Computed properties of Sr2SCl2 (Ibam)

This crystal was modelled from Sr2SI2 (Ibam; itself made from Ba2OI2 by substitution) by replacing I by Cl.

Method
PBE: plane-wave DFT (VASP), gave the structure
HSE06@PBE: hybrid DFT (GPAW), at the PBE geometry
MACE-MPA-0: machine-learned potential, relaxed for itself

Computing times, on virtual CPUs of a shared server
Method | k-points | One run
PBE (VASP) | 4×4×4 | not given
GLLB-SC (GPAW) | 4×4×4 | 5.6 min on 2 CPUs
HSE06@PBE (GPAW) | 2×2×2 | 94 s on 2 CPUs
MACE-MPA-0 | n/a | under 1 s on 1 CPU
One run is the wall time to compute the 10-atom cell from scratch, at fixed geometry with those k-points, plus any analysis of its bands, orbitals and charges, which differs between methods.

A machine-learned potential finds that this structure, once disturbed, distorts and gains at least 34 meV per atom. The formation energy's elemental references include the S8 molecule.

Structure
The crystal is orthorhombic (Ibam). Its primitive cell in extended XYZ format, in Å:
10
Lattice="-3.865 5.4425 4.0341 3.865 -5.4425 4.0341 3.865 5.4425 -4.0341" pbc="T T T"
S 3.865 0 2.017
S 0 5.443 2.017
Sr 1.73 6.489 0
Sr 2.135 -1.046 4.034
Sr 1.73 4.397 4.034
Sr 2.135 1.046 0
Cl 0.758 1.637 4.034
Cl 3.107 -3.806 4.034
Cl 0.758 9.249 0
Cl 3.107 3.806 0

Stability
At 0 K, MACE-MPA-0 finds it unstable, with imaginary vibration at the zone centre (down to 45i cm⁻¹).

Properties
Property | PBE | HSE06@PBE | MACE-MPA-0
Band gap (eV) | 3.18 | 4.16 | n/a
Formation energy (eV/atom) | −2.229 | n/a | −2.303
Volume per atom (Å³) | 33.94 | n/a | 34.59
Harmonic-mean electron mass (m_e) | 0.460 | n/a | n/a

In PBE the gap is nearly direct; the valence edge is mainly S p; the conduction edge is mainly Sr s, Cl s and Sr d. GLLB-SC in the program GPAW disagrees on the band gap, giving 6.60 eV. Local-orbital LDA in the program SIESTA disagrees on the volume per atom, giving 28.97 Å³.